Relaxed structures: Na2Se

Biaxial strain was applied to Na2Se in the (111) plane. Positive strain is tensile. The atoms and the rest of the lattice relaxed, so that the only stress is the imposed one.

Na2Se (Fm-3m), relaxed in PBE+D3(BJ) (VASP):
{"group": "Fm-3m", "cell": {"a": 6.698}, "sites": [["Na", "8c", 0.25, 0.25, 0.25], ["Se", "4a", 0, 0, 0]]}

Na2Se (Fm-3m), relaxed in RPBE (SIESTA):
{"group": "Fm-3m", "cell": {"a": 6.99}, "sites": [["Na", "8c", 0.25, 0.25, 0.25], ["Se", "4a", 0, 0, 0]]}

Na2Se (Fm-3m), -0.5% biaxial strain in the (111) plane, relaxed in PBEsol (GPAW):
{"group": "R-3m", "cell": {"a": 4.764, "c": 11.767}, "sites": [["Na", "6c", 0, 0, 0.2495], ["Se", "3a", 0, 0, 0]]}

Na2Se (Fm-3m), -0.5% biaxial strain in the (111) plane, relaxed in PBE+D3(BJ) (VASP):
{"group": "R-3m", "cell": {"a": 4.713, "c": 11.64}, "sites": [["Na", "6c", 0, 0, 0.2494], ["Se", "3a", 0, 0, 0]]}

Na2Se (Fm-3m), -0.5% biaxial strain in the (111) plane, relaxed in r2SCAN (VASP):
{"group": "R-3m", "cell": {"a": 4.77, "c": 11.786}, "sites": [["Na", "6c", 0, 0, 0.2485], ["Se", "3a", 0, 0, 0]]}

Na2Se (Fm-3m), -0.5% biaxial strain in the (111) plane, relaxed in RPBE (SIESTA):
{"group": "R-3m", "cell": {"a": 4.918, "c": 12.148}, "sites": [["Na", "6c", 0, 0, 0.2498], ["Se", "3a", 0, 0, 0]]}

Na2Se (Fm-3m), +0.5% biaxial strain in the (111) plane, relaxed in PBEsol (GPAW):
{"group": "R-3m", "cell": {"a": 4.812, "c": 11.689}, "sites": [["Na", "6c", 0, 0, 0.2505], ["Se", "3a", 0, 0, 0]]}

Na2Se (Fm-3m), +0.5% biaxial strain in the (111) plane, relaxed in PBE+D3(BJ) (VASP):
{"group": "R-3m", "cell": {"a": 4.76, "c": 11.561}, "sites": [["Na", "6c", 0, 0, 0.2506], ["Se", "3a", 0, 0, 0]]}

Na2Se (Fm-3m), +0.5% biaxial strain in the (111) plane, relaxed in r2SCAN (VASP):
{"group": "R-3m", "cell": {"a": 4.818, "c": 11.662}, "sites": [["Na", "6c", 0, 0, 0.2513], ["Se", "3a", 0, 0, 0]]}

Na2Se (Fm-3m), +0.5% biaxial strain in the (111) plane, relaxed in RPBE (SIESTA):
{"group": "R-3m", "cell": {"a": 4.967, "c": 12.073}, "sites": [["Na", "6c", 0, 0, 0.2502], ["Se", "3a", 0, 0, 0]]}

Na2Se (Fm-3m), +1% biaxial strain in the (111) plane, relaxed in PBEsol (GPAW):
{"group": "R-3m", "cell": {"a": 4.836, "c": 11.65}, "sites": [["Na", "6c", 0, 0, 0.2509], ["Se", "3a", 0, 0, 0]]}

Na2Se (Fm-3m), +1% biaxial strain in the (111) plane, relaxed in PBE+D3(BJ) (VASP):
{"group": "R-3m", "cell": {"a": 4.784, "c": 11.522}, "sites": [["Na", "6c", 0, 0, 0.2512], ["Se", "3a", 0, 0, 0]]}

Na2Se (Fm-3m), +1% biaxial strain in the (111) plane, relaxed in r2SCAN (VASP):
{"group": "R-3m", "cell": {"a": 4.842, "c": 11.631}, "sites": [["Na", "6c", 0, 0, 0.2514], ["Se", "3a", 0, 0, 0]]}

Na2Se (Fm-3m), +1% biaxial strain in the (111) plane, relaxed in RPBE (SIESTA):
{"group": "R-3m", "cell": {"a": 4.992, "c": 12.034}, "sites": [["Na", "6c", 0, 0, 0.2505], ["Se", "3a", 0, 0, 0]]}

Na2Se (Fm-3m), +1% biaxial strain in the (111) plane, other dimensions held, relaxed in PBEsol (GPAW):
{"group": "R-3m", "cell": {"a": 4.836, "c": 11.728}, "sites": [["Na", "6c", 0, 0, 0.2505], ["Se", "3a", 0, 0, 0]]}

Na2Se (Fm-3m), +1% biaxial strain in the (111) plane, other dimensions held, relaxed in PBE+D3(BJ) (VASP):
{"group": "R-3m", "cell": {"a": 4.784, "c": 11.601}, "sites": [["Na", "6c", 0, 0, 0.2507], ["Se", "3a", 0, 0, 0]]}

Na2Se (Fm-3m), +1% biaxial strain in the (111) plane, other dimensions held, relaxed in r2SCAN (VASP):
{"group": "R-3m", "cell": {"a": 4.842, "c": 11.742}, "sites": [["Na", "6c", 0, 0, 0.2509], ["Se", "3a", 0, 0, 0]]}

Na2Se (Fm-3m), +1% biaxial strain in the (111) plane, other dimensions held, relaxed in RPBE (SIESTA):
{"group": "R-3m", "cell": {"a": 4.992, "c": 12.107}, "sites": [["Na", "6c", 0, 0, 0.2503], ["Se", "3a", 0, 0, 0]]}
